Trigonal TaPdTe3S from first principles

This crystal was modelled from PtPdTe3Se (P3m1; itself made from PdTe2 by substitution) by replacing Se by S, then replacing Pt by Ta.

How was it computed?
rVV10: plane-wave DFT, gave the structure
HSE06+D3(BJ): hybrid DFT, relaxed for itself
r2SCAN+D3(BJ): meta-GGA DFT, relaxed for itself

Computing times, on virtual CPUs of a shared AMD EPYC server
Method | k-points | One run
rVV10 | 10×10×3 | 49 s on 1 CPU
r2SCAN+D3(BJ) | 10×10×3 | 74 s on 1 CPU
HSE06+D3(BJ) | 8×8×3 | 68 s on 4 CPUs
PBEsol+DMFT (w2dynamics) | 10×10×4 | not given
One run is the wall time to compute the 6-atom cell from scratch, at fixed geometry with those k-points, plus any analysis of its bands, orbitals and charges, which differs between methods. DMFT's k-points and times are for primitive cells, which can have fewer atoms, and one run covers its bands and all the iterations of its loop.

The cell's proportions changed by 27% as it relaxed. The formation energy's elemental references include the S8 molecule. HSE06+D3(BJ): In tests on layered crystals, this functional made a layer's own lattice about 1% too small, and put the layers about 3% too close. HSE06+D3(BJ) tends to make a metal's bands too wide and its moments too large, so a GGA is often nearer to measurement. The density of states is a broadened average over interpolated bands, and can be 20% or more from the value at the Fermi level itself. The geometry comes from the rVV10 functional, which tends to make lattice constants too large, by up to about 3%.

Where are the atoms?
The crystal is trigonal (P3m1). Its primitive cell in POSCAR format:
TaPdTe3S
1.0
-3.7907 0 0
1.8954 3.2829 0.0004
0 0.0014 -12.2735
S Pd Te Ta
1 1 3 1
Direct
0.3333 0.6667 0.8765
0 0 0.9754
0.6667 0.3333 0.6634
0.3333 0.6667 0.3676
0.6667 0.3333 0.1013
0 0 0.5158

What is known of its stability?
At 0 K, rVV10 finds no imaginary vibration at the zone centre.

What does the calculation predict?
Property | Method and value
Formation energy (eV/atom) | rVV10 gives −0.227, HSE06+D3(BJ) gives −0.345, r2SCAN+D3(BJ) gives −0.319
Volume per atom (Å³) | rVV10 gives 25.46, HSE06+D3(BJ) gives 22.19, r2SCAN+D3(BJ) gives 24.49
Bulk modulus (GPa) | rVV10 gives 40, HSE06+D3(BJ) gives 55, r2SCAN+D3(BJ) gives 38
Density of states at E_F (states/eV per atom) | rVV10 gives 0.62, HSE06+D3(BJ) gives 0.50, r2SCAN+D3(BJ) gives 0.54

It has no band gap in rVV10, and the states at the Fermi level are mainly Ta d and Te p. It has none in HSE06+D3(BJ) either. Dynamical mean-field theory (PBEsol+DMFT in w2dynamics; U = 5.1 eV and J = 0.7 eV on Pd d; a static U of 3 eV on S p and 2 eV on Te p) describes the paramagnet at 600 K. Such results depend on U and J, and some true Mott insulators stay metals. The paramagnet is a Fermi liquid. It has a mass enhancement of 1.0 and no large unscreened d moment.